Relaxed structures: Ag2CuIn3Sn2

In Ag2CuIn3Sn2, every Cu atom was replaced by Co or Au. Each began in the structure of Ag2CuIn3Sn2, and the atoms and the lattice relaxed within its symmetry.

Ag2AuIn3Sn2 (Pm), held on the lattice of Ag2CuIn3Sn2, relaxed in PBE (VASP):
{"group": "Pm", "cell": {"a": 5.677, "b": 4.461, "c": 7.41, "beta": 91.4}, "sites": [["Ag", "1a", 0.7406, 0, 0.1834], ["Ag", "1b", 0.0334, 0.5, 0.3126], ["Au", "1a", 0.5243, 0, 0.8107], ["In", "1a", 0.2383, 0, 0.1087], ["In", "1b", 0.2455, 0.5, 0.7147], ["In", "1b", 0.803, 0.5, 0.9308], ["Sn", "1a", 0.8893, 0, 0.5652], ["Sn", "1b", 0.5256, 0.5, 0.374]]}
